Computed properties of Cs2ZnSeSO6 (R-3m)

This crystal was derived from Cs2ZnSe2O6 (R-3m; itself made from K2CdSe2O6 by substitution) by replacing 50% of the Se by S in an ordered pattern, then rearranging the S and Se atoms into a pattern of space group R-3m.

VASP relaxed the cell in PBEsol, with PBE PAW potentials (O, S, Zn, Se, Cs_sv), a 520 eV cutoff, Gaussian smearing of 0.02 eV. A copy was also relaxed with the machine-learned potential MACE-MPA-0.

Computing times, on virtual CPUs of a shared server
Method | k-points | One run
PBEsol (VASP) | 4×4×4 | 3.1 min on 4 CPUs
MACE-MPA-0 | n/a | under 1 s on 1 CPU
One run is the wall time to compute the 22-atom cell from scratch, at fixed geometry with those k-points, plus any analysis of its bands, orbitals and charges, which differs between methods.

A machine-learned potential finds that this structure, once disturbed, distorts and gains at least 8 meV per atom. The formation energy's elemental references include the S8 molecule. In PBEsol, the conduction edge lies off the points of symmetry and was only roughly located, which at times puts the electron mass 10% or more off.

Band gap (eV): PBEsol gives 3.67
Formation energy (eV/atom): PBEsol gives −1.492, MACE-MPA-0 gives −1.534
Volume per atom (Å³): PBEsol gives 16.85, MACE-MPA-0 gives 18.20
Harmonic-mean electron mass (m_e): PBEsol gives 0.589

In PBEsol the gap is indirect; the valence edge is mainly O p; the conduction edge is mainly Zn s and O s.

At 0 K, MACE-MPA-0 finds it unstable against strain.

The crystal is trigonal, R-3m (No. 166, hexagonal axes), with a = 5.534 Å, c = 41.938 Å. Its sites are O 18h (0.0360, 0.5180, 0.1154), 18h (0.3228, 0.1614, 0.0511); Zn 6c (0, 0, 0.2518); S 6c (0, 0, 0.4339); Se 6c (0, 0, 0.0690); Cs 6c (0, 0, 0.1490), 6c (0, 0, 0.3528). Zn has 6 O at 2.08 to 2.27 Å.